BiSbTe3 (Immm)

The starting structure is that of Sb2Te3 (Immm), with half of the Sb replaced by Bi in one ordered arrangement.

PBE: plane-wave DFT (VASP), gave the structure
SevenNet-l3i5: machine-learned potential, relaxed for itself

Computing times, on virtual CPUs of a shared server
Method | k-points | One run
PBE (VASP) | 7×7×7 | 3.1 min on 4 CPUs
r2SCAN (VASP) | 7×7×7 | 5.2 min on 12 CPUs
SevenNet-l3i5 | n/a | under 1 s on 1 CPU
One run is the wall time to compute the 10-atom cell from scratch, at fixed geometry with those k-points, plus any analysis of its bands, orbitals and charges, which differs between methods.

A machine-learned potential finds that this structure, once disturbed, distorts and gains at least 75 meV per atom. The density of states is a broadened average over interpolated bands, and can be 20% or more from the value at the Fermi level itself.

data_BiSbTe3
_symmetry_space_group_name_H-M 'Immm'
_symmetry_Int_Tables_number 71
_cell_length_a 4.48
_cell_length_b 6.432
_cell_length_c 23.191
_cell_angle_alpha 90
_cell_angle_beta 90
_cell_angle_gamma 90
loop_
_atom_site_label
_atom_site_fract_x
_atom_site_fract_y
_atom_site_fract_z
Sb1 0.5 0 0.1959
Te1 0 0 0.107
Te2 0 0 0.3022
Te3 0 0 0.5
Te4 0.5 0 0
Bi1 0 0.5 0.1022

Property | Method and value
Formation energy (eV/atom) | PBE gives −0.031, SevenNet-l3i5 gives −0.062
Volume per atom (Å³) | PBE gives 33.42, SevenNet-l3i5 gives 33.65
Bulk modulus (GPa) | SevenNet-l3i5 gives 40
Density of states at E_F (states/eV per atom) | PBE gives 0.67

It has no band gap in PBE, and the states at the Fermi level are mainly Te p and Bi p.

A sample of this composition has been made, with a cell that fits R-3m (Kumar et al., 2025).

At 0 K, SevenNet-l3i5 finds a vibration that is very soft or unstable.